Relaxed structures: La2GeI2

In La2GeI2, a fraction x of the La atoms was replaced by Y. Every composition used one cell of 10 atoms with 4 of these sites, and the atoms and the lattice relaxed.

La2GeI2 (C2/m), relaxed in PBE+D3(BJ):
{"group": "C2/m", "cell": {"a": 7.668, "b": 4.449, "c": 11.003, "beta": 103.29}, "sites": [["Ge", "2a", 0, 0, 0], ["I", "4i", 0.2174, 0, 0.6519], ["La", "4i", 0.1141, 0.5, 0.8431]]}

Y2GeI2 (C2/m), relaxed in PBE+D3(BJ):
{"group": "C2/m", "cell": {"a": 7.226, "b": 4.199, "c": 10.711, "beta": 102.85}, "sites": [["Ge", "2a", 0, 0, 0], ["I", "4i", 0.2204, 0, 0.6603], ["Y", "4i", 0.1168, 0.5, 0.8513]]}
